Relaxed structures: LuPd3

One point defect at a time was put into LuPd3: Lu vacancy; Pd-on-Lu antisite. The perfect cell has 32 atoms. Its lattice was held, and the atoms relaxed.

A neutral Lu vacancy in LuPd3 (Pm-3m), 32-atom cell, relaxed in r2SCAN (VASP):
{"group": "Pm-3m", "cell": {"a": 8.112}, "sites": [["Lu", "1b", 0.5, 0.5, 0.5], ["Lu", "3c", 0, 0.5, 0.5], ["Lu", "3d", 0, 0, 0.5], ["Pd", "12i", 0, 0.2461, 0.2461], ["Pd", "12j", 0.2496, 0.2496, 0.5]]}

A neutral Pd-on-Lu antisite in LuPd3 (Pm-3m), 32-atom cell, relaxed in r2SCAN (VASP):
{"group": "Pm-3m", "cell": {"a": 8.112}, "sites": [["Lu", "1b", 0.5, 0.5, 0.5], ["Lu", "3c", 0, 0.5, 0.5], ["Lu", "3d", 0, 0, 0.5], ["Pd", "1a", 0, 0, 0], ["Pd", "12i", 0, 0.2458, 0.2458], ["Pd", "12j", 0.2499, 0.2499, 0.5]]}

A neutral Pd-on-Lu antisite in LuPd3 (Pm-3m), 32-atom cell, relaxed in PBEsol (VASP):
{"group": "Pm-3m", "cell": {"a": 8.04}, "sites": [["Lu", "1b", 0.5, 0.5, 0.5], ["Lu", "3c", 0, 0.5, 0.5], ["Lu", "3d", 0, 0, 0.5], ["Pd", "1a", 0, 0, 0], ["Pd", "12i", 0, 0.2454, 0.2454], ["Pd", "12j", 0.2498, 0.2498, 0.5]]}
